Relaxed structures: PbCl2

A uniaxial stress strained PbCl2 along [100]. Positive strain is tensile. The atoms and the rest of the lattice relaxed, so that the only stress is the imposed one.

PbCl2 (Pnma), -1.6% uniaxial strain along [100], relaxed in PBEsol:
{"group": "Pnma", "cell": {"a": 7.425, "b": 4.521, "c": 9.092}, "sites": [["Cl", "4c", 0.0169, 0.75, 0.6605], ["Cl", "4c", 0.1428, 0.75, 0.0786], ["Pb", "4c", 0.2371, 0.75, 0.406]]}

PbCl2 (Pnma), -0.8% uniaxial strain along [100], relaxed in PBEsol:
{"group": "Pnma", "cell": {"a": 7.486, "b": 4.503, "c": 9.083}, "sites": [["Cl", "4c", 0.0168, 0.75, 0.6597], ["Cl", "4c", 0.1421, 0.75, 0.0788], ["Pb", "4c", 0.2371, 0.75, 0.4062]]}

PbCl2 (Pnma), +0.8% uniaxial strain along [100], relaxed in PBEsol:
{"group": "Pnma", "cell": {"a": 7.606, "b": 4.47, "c": 9.067}, "sites": [["Cl", "4c", 0.0167, 0.75, 0.6583], ["Cl", "4c", 0.1411, 0.75, 0.0791], ["Pb", "4c", 0.2366, 0.75, 0.4068]]}

PbCl2 (Pnma), +1.6% uniaxial strain along [100], relaxed in PBEsol:
{"group": "Pnma", "cell": {"a": 7.667, "b": 4.454, "c": 9.059}, "sites": [["Cl", "4c", 0.0166, 0.75, 0.6577], ["Cl", "4c", 0.1407, 0.75, 0.0791], ["Pb", "4c", 0.2361, 0.75, 0.4072]]}

PbCl2 (Pnma), +1.6% uniaxial strain along [100], other dimensions held, relaxed in PBEsol:
{"group": "Pnma", "cell": {"a": 7.667, "b": 4.486, "c": 9.075}, "sites": [["Cl", "4c", 0.0151, 0.75, 0.6572], ["Cl", "4c", 0.1409, 0.75, 0.0796], ["Pb", "4c", 0.2359, 0.75, 0.409]]}
